Relaxed structures: TaMoS4

In TaMoS4, every Mo atom was replaced by Ti, W or Re. Each began in the structure of TaMoS4, and the atoms and the lattice relaxed within its symmetry.

TaReS4 (P-6m2), unstable to distortion according to a learned potential, relaxed in PBE+D3(BJ) (VASP):
{"group": "P-6m2", "cell": {"a": 3.265, "c": 11.646}, "sites": [["Re", "1b", 0, 0, 0.5], ["S", "2g", 0, 0, 0.1353], ["S", "2h", "1/3", "2/3", 0.3735], ["Ta", "1c", "1/3", "2/3", 0]]}
